Relaxed structures: SrPdZnGe2

One point defect at a time was put into SrPdZnGe2: Zn-on-Pd antisite; Sr interstitial; He interstitial. The perfect cell has 25 atoms. Its lattice was held, and the atoms relaxed.

A neutral Zn-on-Pd antisite in SrPdZnGe2 (I-4m2), 25-atom cell, relaxed in r2SCAN:
{"group": "I-4", "cell": {"a": 9.637, "c": 10.639}, "sites": [["Ge", "4f", 0, 0.5, 0.6319], ["Ge", "8g", 0.0997, 0.1982, 0.3709], ["Ge", "8g", 0.1013, 0.2014, 0.1313], ["Pd", "8g", 0.0992, 0.6979, 0.5008], ["Sr", "2c", 0, 0.5, 0.25], ["Sr", "8g", 0.1002, 0.1997, 0.7496], ["Zn", "2a", 0, 0, 0], ["Zn", "2b", 0, 0, 0.5], ["Zn", "8g", 0.1006, 0.6959, 0.0004]]}

A neutral Zn-on-Pd antisite in SrPdZnGe2 (I-4m2), 25-atom cell, relaxed in PBEsol:
{"group": "I-4", "cell": {"a": 9.551, "c": 10.57}, "sites": [["Ge", "4f", 0, 0.5, 0.6317], ["Ge", "8g", 0.0995, 0.1984, 0.3712], ["Ge", "8g", 0.1014, 0.2017, 0.1316], ["Pd", "8g", 0.0996, 0.698, 0.5008], ["Sr", "2c", 0, 0.5, 0.25], ["Sr", "8g", 0.0999, 0.1997, 0.7496], ["Zn", "2a", 0, 0, 0], ["Zn", "2b", 0, 0, 0.5], ["Zn", "8g", 0.1003, 0.6965, 0.0002]]}

A neutral Sr interstitial in SrPdZnGe2 (I-4m2), 25-atom cell, relaxed in r2SCAN:
26
Lattice="-2.155 6.4649 -5.3197 6.4649 2.155 -5.3197 2.155 -6.4649 -5.3197" pbc="T T T"
Sr 6.42 2.233 -15.712
Zn 6.715 0.245 -13.189
Pd 4.357 2.464 -13.245
Ge 6.415 -1.74 -11.728
Sr 4.334 0.36 -11.093
Sr 4.409 4.456 -10.517
Ge 1.974 2.32 -9.451
Ge 2.32 -1.936 -9.274
Ge 6.457 -1.871 -9.255
Ge 2.276 6.577 -9.069
Zn 4.376 -0.608 -8.588
Pd 2.109 0.244 -7.971
Zn 0.015 2.369 -7.891
Pd 2.056 4.366 -7.874
Pd 6.6 0.274 -7.817
Sr 4.319 2.281 -7.804
Zn 4.41 -2.564 -7.437
Ge 4.047 -4.605 -6.507
Ge 0.092 0.253 -6.547
Ge 0.041 4.406 -6.416
Ge 4.379 -0.136 -6.201
Sr 2.137 -1.984 -5.235
Sr 2.22 2.352 -5.078
Ge 0.191 0.25 -4.102
Zn 2.158 -0.108 -2.676
Pd -0.09 2.447 -2.587

A neutral Sr interstitial in SrPdZnGe2 (I-4m2), 25-atom cell, relaxed in PBEsol:
26
Lattice="-2.1357 6.4071 -5.285 6.4071 2.1357 -5.285 2.1357 -6.4071 -5.285" pbc="T T T"
Sr 6.363 2.221 -15.62
Zn 6.66 0.272 -13.104
Pd 4.287 2.433 -13.146
Ge 6.341 -1.709 -11.668
Sr 4.288 0.366 -11.024
Sr 4.383 4.426 -10.429
Ge 1.981 2.308 -9.434
Ge 2.31 -1.912 -9.198
Ge 6.418 -1.872 -9.194
Ge 2.28 6.531 -9.007
Zn 4.344 -0.61 -8.567
Pd 2.083 0.255 -7.907
Zn 0.049 2.353 -7.854
Pd 6.538 0.257 -7.758
Pd 2.039 4.325 -7.83
Sr 4.26 2.256 -7.735
Zn 4.367 -2.504 -7.296
Ge 4.013 -4.612 -6.531
Ge 0.069 0.267 -6.498
Ge 0.041 4.36 -6.364
Ge 4.331 -0.145 -6.171
Sr 2.097 -1.967 -5.207
Sr 2.195 2.339 -5.017
Ge 0.178 0.246 -4.043
Zn 2.171 -0.159 -2.698
Pd -0.106 2.421 -2.572

A neutral He interstitial in SrPdZnGe2 (I-4m2), 25-atom cell, relaxed in r2SCAN:
26
Lattice="-2.155 6.4649 -5.3197 6.4649 2.155 -5.3197 2.155 -6.4649 -5.3197" pbc="T T T"
Pd 4.349 2.168 -13.328
Zn 6.465 0 -13.249
Ge 6.453 2.138 -11.901
Sr 4.29 -0.009 -10.655
Sr 4.307 4.235 -10.693
He 4.31 6.465 -10.592
Ge 6.498 -2.153 -9.377
Ge 2.155 2.155 -9.395
Ge 6.432 2.153 -9.377
Ge 2.256 -2.159 -9.328
Ge 2.054 6.469 -9.328
Zn 4.394 -2.136 -7.987
Pd 2.057 0.006 -8.023
Pd 6.465 0 -8.048
Zn 0.013 2.12 -7.993
Zn 4.297 2.19 -7.993
Pd 2.253 4.304 -8.023
Ge 4.31 -4.31 -6.659
Ge 4.21 0.022 -6.669
Ge 0.1 4.288 -6.669
Ge 4.322 4.327 -6.581
Sr 2.158 -6.39 -5.373
Sr 2.175 -2.146 -5.335
Sr 2.155 2.155 -5.318
Zn 2.071 -0.019 -2.667
Pd -0.039 2.142 -2.688

A neutral He interstitial in SrPdZnGe2 (I-4m2), 25-atom cell, relaxed in PBEsol:
26
Lattice="-2.1357 6.4071 -5.285 6.4071 2.1357 -5.285 2.1357 -6.4071 -5.285" pbc="T T T"
Zn 6.407 0 -13.166
Pd 4.314 2.149 -13.244
Ge 6.398 2.118 -11.824
Sr 4.252 -0.009 -10.589
Sr 4.268 4.198 -10.626
He 4.271 6.407 -10.501
Ge 2.238 -2.138 -9.268
Ge 6.444 -2.13 -9.316
Ge 2.136 2.136 -9.345
Ge 6.37 2.13 -9.316
Ge 2.033 6.41 -9.268
Pd 2.049 0.012 -7.973
Pd 6.407 0 -7.983
Pd 2.222 4.259 -7.973
Zn 4.358 -2.112 -7.934
Zn 0.02 2.1 -7.942
Zn 4.252 2.172 -7.942
Ge 4.271 -4.271 -6.625
Ge 4.182 0.025 -6.618
Ge 0.09 4.246 -6.618
Ge 4.28 4.289 -6.539
Sr 2.139 -6.334 -5.341
Sr 2.155 -2.126 -5.304
Sr 2.136 2.136 -5.281
Pd -0.042 2.122 -2.674
Zn 2.049 -0.023 -2.649
